Relaxed structures: Ti2Mo3

Films of Ti2Mo3 with (100) faces were cut to different thicknesses. Each has the bulk's composition, and bare surfaces. Indices refer to the conventional cell of the ordered crystal (C2/m). On the cubic axes of the simpler crystal in which Ti and Mo aren't told apart, (100) is of the type {211}. The in-plane lattice was held at the bulk's, and all atoms relaxed.

Ti2Mo3 (C2/m), relaxed in PBEsol (Quantum ESPRESSO):
{"group": "C2/m", "cell": {"a": 12.767, "b": 4.416, "c": 2.762, "beta": 97.42}, "sites": [["Mo", "2c", 0, 0, 0.5], ["Mo", "4i", 0.0985, 0.5, 0.8937], ["Ti", "4i", 0.1982, 0, 0.2768]]}

The (100) surface of Ti2Mo3 (C2/m), 6.3 Å film, relaxed in PBEsol (Quantum ESPRESSO):
5
Lattice="4.4167 0 0 0 2.7621 0 0 0 18.0182" pbc="T T F"
Ti 2.208 1.283 6.645
Mo 0 2.39 7.748
Mo 2.208 0.555 9.009
Mo 0 1.481 10.27
Ti 2.208 2.588 11.374

The (100) surface of Ti2Mo3 (C2/m), 12.7 Å film, relaxed in PBEsol (Quantum ESPRESSO):
10
Lattice="4.4167 0 0 0 2.7621 0 0 0 24.3458" pbc="T T F"
Ti 2.208 1.239 6.646
Mo 0 2.313 7.785
Mo 2.208 0.481 9.006
Mo 0 1.431 10.265
Ti 2.208 2.349 11.527
Ti 0 0.696 12.818
Mo 2.208 1.614 14.08
Mo 0 2.564 15.34
Mo 2.208 0.732 16.561
Ti 0 1.806 17.7

The (100) surface of Ti2Mo3 (C2/m), 19.0 Å film, relaxed in PBEsol (Quantum ESPRESSO):
15
Lattice="4.4167 0 0 0 2.7621 0 0 0 30.6733" pbc="T T F"
Ti 2.208 1.247 6.638
Mo 0 2.333 7.775
Mo 2.208 0.493 8.998
Mo 0 1.44 10.259
Ti 2.208 2.369 11.503
Ti 0 0.697 12.803
Mo 2.208 1.56 14.09
Mo 0 2.49 15.337
Mo 2.208 0.659 16.583
Ti 0 1.522 17.87
Ti 2.208 2.612 19.17
Mo 0 0.779 20.414
Mo 2.208 1.726 21.675
Mo 0 2.648 22.899
Ti 2.208 0.972 24.035
